Relaxed structures: BaSrZr2O6

Hydrostatic pressure was applied to BaSrZr2O6. The atoms and the lattice relaxed at each pressure.

BaSrZr2O6 (P4/mmm), unstable to distortion according to a learned potential, relaxed in PBEsol+SOC (VASP):
{"group": "P4/mmm", "cell": {"a": 5.881, "c": 4.157}, "sites": [["Ba", "1c", 0.5, 0.5, 0], ["O", "2f", 0, 0.5, 0], ["O", "4k", 0.2474, 0.2474, 0.5], ["Sr", "1a", 0, 0, 0], ["Zr", "2e", 0, 0.5, 0.5]]}

BaSrZr2O6 (P4/mmm), unstable to distortion according to a learned potential, relaxed in rSCAN (VASP):
{"group": "P4/mmm", "cell": {"a": 5.902, "c": 4.171}, "sites": [["Ba", "1c", 0.5, 0.5, 0], ["O", "2f", 0, 0.5, 0], ["O", "4k", 0.2472, 0.2472, 0.5], ["Sr", "1a", 0, 0, 0], ["Zr", "2e", 0, 0.5, 0.5]]}

BaSrZr2O6 (P4/mmm), at 1.5 GPa, relaxed in r2SCAN (VASP):
{"group": "P4/mmm", "cell": {"a": 5.893, "c": 4.164}, "sites": [["Ba", "1c", 0.5, 0.5, 0], ["O", "2f", 0, 0.5, 0], ["O", "4k", 0.2471, 0.2471, 0.5], ["Sr", "1a", 0, 0, 0], ["Zr", "2e", 0, 0.5, 0.5]]}

BaSrZr2O6 (P4/mmm), at 1.5 GPa, relaxed in PBEsol (Quantum ESPRESSO):
{"group": "P4/mmm", "cell": {"a": 5.863, "c": 4.144}, "sites": [["Ba", "1c", 0.5, 0.5, 0], ["O", "2f", 0, 0.5, 0], ["O", "4k", 0.2469, 0.2469, 0.5], ["Sr", "1a", 0, 0, 0], ["Zr", "2e", 0, 0.5, 0.5]]}

BaSrZr2O6 (P4/mmm), at 1.5 GPa, relaxed in rSCAN (VASP):
{"group": "P4/mmm", "cell": {"a": 5.884, "c": 4.158}, "sites": [["Ba", "1c", 0.5, 0.5, 0], ["O", "2f", 0, 0.5, 0], ["O", "4k", 0.2471, 0.2471, 0.5], ["Sr", "1a", 0, 0, 0], ["Zr", "2e", 0, 0.5, 0.5]]}

BaSrZr2O6 (P4/mmm), at 3 GPa, relaxed in r2SCAN (VASP):
{"group": "P4/mmm", "cell": {"a": 5.876, "c": 4.153}, "sites": [["Ba", "1c", 0.5, 0.5, 0], ["O", "2f", 0, 0.5, 0], ["O", "4k", 0.247, 0.247, 0.5], ["Sr", "1a", 0, 0, 0], ["Zr", "2e", 0, 0.5, 0.5]]}

BaSrZr2O6 (P4/mmm), at 3 GPa, relaxed in PBEsol (Quantum ESPRESSO):
{"group": "P4/mmm", "cell": {"a": 5.847, "c": 4.132}, "sites": [["Ba", "1c", 0.5, 0.5, 0], ["O", "2f", 0, 0.5, 0], ["O", "4k", 0.2468, 0.2468, 0.5], ["Sr", "1a", 0, 0, 0], ["Zr", "2e", 0, 0.5, 0.5]]}

BaSrZr2O6 (P4/mmm), at 3 GPa, relaxed in rSCAN (VASP):
{"group": "P4/mmm", "cell": {"a": 5.868, "c": 4.147}, "sites": [["Ba", "1c", 0.5, 0.5, 0], ["O", "2f", 0, 0.5, 0], ["O", "4k", 0.247, 0.247, 0.5], ["Sr", "1a", 0, 0, 0], ["Zr", "2e", 0, 0.5, 0.5]]}

BaSrZr2O6 (P4/mmm), at 4.5 GPa, relaxed in r2SCAN (VASP):
{"group": "P4/mmm", "cell": {"a": 5.86, "c": 4.141}, "sites": [["Ba", "1c", 0.5, 0.5, 0], ["O", "2f", 0, 0.5, 0], ["O", "4k", 0.2469, 0.2469, 0.5], ["Sr", "1a", 0, 0, 0], ["Zr", "2e", 0, 0.5, 0.5]]}

BaSrZr2O6 (P4/mmm), at 4.5 GPa, relaxed in PBEsol (Quantum ESPRESSO):
{"group": "P4/mmm", "cell": {"a": 5.83, "c": 4.12}, "sites": [["Ba", "1c", 0.5, 0.5, 0], ["O", "2f", 0, 0.5, 0], ["O", "4k", 0.2468, 0.2468, 0.5], ["Sr", "1a", 0, 0, 0], ["Zr", "2e", 0, 0.5, 0.5]]}

BaSrZr2O6 (P4/mmm), at 4.5 GPa, relaxed in rSCAN (VASP):
{"group": "P4/mmm", "cell": {"a": 5.851, "c": 4.135}, "sites": [["Ba", "1c", 0.5, 0.5, 0], ["O", "2f", 0, 0.5, 0], ["O", "4k", 0.2469, 0.2469, 0.5], ["Sr", "1a", 0, 0, 0], ["Zr", "2e", 0, 0.5, 0.5]]}

BaSrZr2O6 (P4/mmm), at 6 GPa, relaxed in r2SCAN (VASP):
{"group": "P4/mmm", "cell": {"a": 5.844, "c": 4.13}, "sites": [["Ba", "1c", 0.5, 0.5, 0], ["O", "2f", 0, 0.5, 0], ["O", "4k", 0.2468, 0.2468, 0.5], ["Sr", "1a", 0, 0, 0], ["Zr", "2e", 0, 0.5, 0.5]]}

BaSrZr2O6 (P4/mmm), at 6 GPa, relaxed in PBEsol (Quantum ESPRESSO):
{"group": "P4/mmm", "cell": {"a": 5.815, "c": 4.109}, "sites": [["Ba", "1c", 0.5, 0.5, 0], ["O", "2f", 0, 0.5, 0], ["O", "4k", 0.2467, 0.2467, 0.5], ["Sr", "1a", 0, 0, 0], ["Zr", "2e", 0, 0.5, 0.5]]}

BaSrZr2O6 (P4/mmm), at 6 GPa, relaxed in PBEsol+SOC (VASP):
{"group": "P4/mmm", "cell": {"a": 5.815, "c": 4.11}, "sites": [["Ba", "1c", 0.5, 0.5, 0], ["O", "2f", 0, 0.5, 0], ["O", "4k", 0.2471, 0.2471, 0.5], ["Sr", "1a", 0, 0, 0], ["Zr", "2e", 0, 0.5, 0.5]]}

BaSrZr2O6 (P4/mmm), at 6 GPa, relaxed in rSCAN (VASP):
{"group": "P4/mmm", "cell": {"a": 5.836, "c": 4.124}, "sites": [["Ba", "1c", 0.5, 0.5, 0], ["O", "2f", 0, 0.5, 0], ["O", "4k", 0.2468, 0.2468, 0.5], ["Sr", "1a", 0, 0, 0], ["Zr", "2e", 0, 0.5, 0.5]]}
